Relaxed structures: MnZnCl4

Sheets with different numbers of (100) layers were taken from layered MnZnCl4, stacked as in the bulk. Indices refer to the conventional cell of the ordered crystal (C2/m). On the hexagonal axes of the simpler crystal in which Mn and Zn aren't told apart, (100) is of the type {0001}. Each sheet stands free in vacuum, and its atoms and in-plane lattice relaxed.

A sheet of MnZnCl4 (C2/m), 1 layer, spin-polarized, relaxed in rVV10:
6
Lattice="6.3265 0 0 0 3.6433 0 0 0 15.797" pbc="T T F"
Cl 2.14 0 6.51
Cl 5.241 1.822 6.494
Mn 0 0 7.899
Zn 3.163 1.822 7.899
Cl 4.187 0 9.287
Cl 1.086 1.822 9.303

A sheet of MnZnCl4 (C2/m), 2 layers, spin-polarized, relaxed in rVV10:
12
Lattice="6.3301 0 0 0 3.6448 0 0 0 21.5611" pbc="T T F"
Cl 2.138 0 6.496
Cl 5.244 1.822 6.482
Mn 6.328 0 7.888
Zn 3.164 1.822 7.882
Cl 4.186 0 9.268
Cl 1.087 1.822 9.286
Cl 6.297 0 12.275
Cl 3.198 1.822 12.293
Zn 4.22 0 13.679
Mn 1.056 1.822 13.673
Cl 2.14 0 15.079
Cl 5.246 1.822 15.065
